Crystal record: Sr2VAl3O8 (P21)

The starting structure is that of Sr2FeAl3O8 (P21), with Fe replaced by V.

VASP relaxed the atoms and the lattice in PBE+U, with PBE PAW potentials (O, Al, V_pv, Sr_sv), a 520 eV cutoff, Gaussian smearing of 0.05 eV, U = 3.25 eV on V d and 4×3×3 k-points along the computed cell's own vectors. r2SCAN was run once at that geometry, with no U, from the same starting spins. The spins are collinear and spin–orbit coupling is left out, so no moment has an orbital part. An atom's moment is the part within a sphere round it, so the atoms' moments needn't add up to the cell's. In a test, such moments on V to Ni lay typically 0.2 to 0.4 μB from measured ordered moments. In a test, a search of spin orders like the one below ended with antiparallel spins for three in four known antiferromagnets, and with parallel ones for seven in eight ferromagnets.

Computing times, on virtual CPUs of a shared Intel Xeon server
Method | k-points | Work | Runs | Total CPU time
PBE+U (VASP) | 4×3×3 | 1 cell of 28 atoms, relaxed | 3 | 90 min
r2SCAN (VASP) | 4×3×3 | 1 cell of 28 atoms, fixed geometry | 1 | 58 min
A total includes any relaxation, mostly from another method's geometry, and further runs for band edges, spin states, other properties or references, whose cells and meshes can differ.

The PBE+U formation energy is against the pure elements, each relaxed by the same method but with no U on V. It includes the fitted corrections of Wang et al. (2021) that the Materials Project uses: −0.687 eV for each O and −1.700 eV for each V. In a test on known compounds, such values lay typically 0.05 eV per atom from measured enthalpies, and over 0.18 in one case of ten. It doesn't show whether the crystal is stable against other compounds.

The crystal is monoclinic, P21 (No. 4), with a = 5.349 Å, b = 8.997 Å, c = 8.576 Å, β = 94.2°. These and the sites are of the conventional cell, and the computed one has 28 atoms.

Element | Site | Position | Spin moment in PBE+U (μB) | Spin moment in r2SCAN (μB)
O | 2a | 0.3826, 0.8122, 0.2727 | 0.00 | 0.01
O | 2a | 0.0932, 0.1477, 0.7911 | 0.00 | 0.01
O | 2a | 0.3484, 0.4877, 0.3377 | 0.00 | 0.00
O | 2a | 0.3731, 0.3939, 0.0179 | 0.00 | 0.01
O | 2a | 0.9599, 0.2926, 0.1706 | 0.00 | 0.00
O | 2a | 0.4576, 0.1750, 0.2645 | 0.00 | 0.00
O | 2a | 0.1056, 0.7164, 0.5148 | 0.00 | 0.00
O | 2a | 0.0866, 0.4908, 0.7379 | 0.00 | 0.01
Al | 2a | 0.2847, 0.3386, 0.2050 | 0.00 | 0.00
Al | 2a | 0.7919, 0.1722, 0.2887 | 0.00 | 0.00
Al | 2a | 0.1937, 0.6614, 0.3273 | 0.00 | 0.00
V | 2a | 0.2951, 0.3255, 0.8074 | 1.86 | 1.80
Sr | 2a | 0.2560, 0.9969, 0.4811 | 0.00 | 0.00
Sr | 2a | 0.1923, 0.9880, 0.0262 | 0.00 | 0.00

Net spin moment of the 28-atom cell: PBE+U gives 4.00 μB, r2SCAN gives 4.00 μB
Formation energy: PBE+U gives −3.236 eV/atom
Volume: PBE+U gives 14.70 Å³ per atom

In PBE+U the state given has parallel spins, and a gap at the computed k-points. Its spins started with sizes of 3 μB on V. The crystal was first relaxed from a start with parallel spins, and one other pattern of signs was then tried at that geometry. The first state is the one given. The other had antiparallel spins that cancel, and lay within 1 meV per atom of V of it, above or below. So small a difference leaves the true order open. The relaxation kept the symmetry of the atoms and their starting spins. Any distortions of under 0.02 Å were then averaged out.